PbSnCS (P3m1)

The starting structure is that of GaN (P6_3mc), with Ga replaced by equal parts of Pb and Sn and N replaced by equal parts of C and S in one ordered arrangement.

Method
The geometry is from rev-vdW-DF2 (VASP, 520 eV cutoff) under symmetry constraints. Values from LDA (GPAW) follow a separate relaxation.

Computing times, on virtual CPUs of a shared server
Method | k-points | One run
rev-vdW-DF2 (VASP) | 12×12×5 | not given
LDA (GPAW) | 12×12×5 | 2.3 min on 2 CPUs
SCAN (GPAW) | 12×12×5 | 5.6 min on 2 CPUs
One run is the wall time to compute the 4-atom cell from scratch, at fixed geometry with those k-points, plus any analysis of its bands, orbitals and charges, which differs between methods.

A machine-learned potential finds that this structure, once disturbed, distorts and gains at least 47 meV per atom. The density of states is a broadened average over interpolated bands, and can be 20% or more from the value at the Fermi level itself. The formation energy's elemental references include diamond-cubic C and the S8 molecule.

Structure
The crystal is trigonal (P3m1). Its primitive cell in extended XYZ format, in Å:
4
Lattice="3.6725 0 0 -1.8363 3.1805 0 0 0 8.1409" pbc="T T T"
C 0 0 7.568
S 1.836 1.06 2.603
Sn 1.836 1.06 7.948
Pb 0 0 4.268

Properties
Method | Formation energy (eV/atom) | Volume per atom (Å³) | Density of states at E_F (states/eV per atom) | Highest phonon at Γ (cm⁻¹)
rev-vdW-DF2 | 0.443 | 23.77 | 0.07 | 583
LDA | 0.480 | 22.49 | 0.08 | n/a

It has no band gap in rev-vdW-DF2.

Stability
At 0 K, rev-vdW-DF2 finds no imaginary vibration at the zone centre, though local-orbital LDA in the program CP2K finds it unstable against strain. In rev-vdW-DF2 it is unstable against its elements.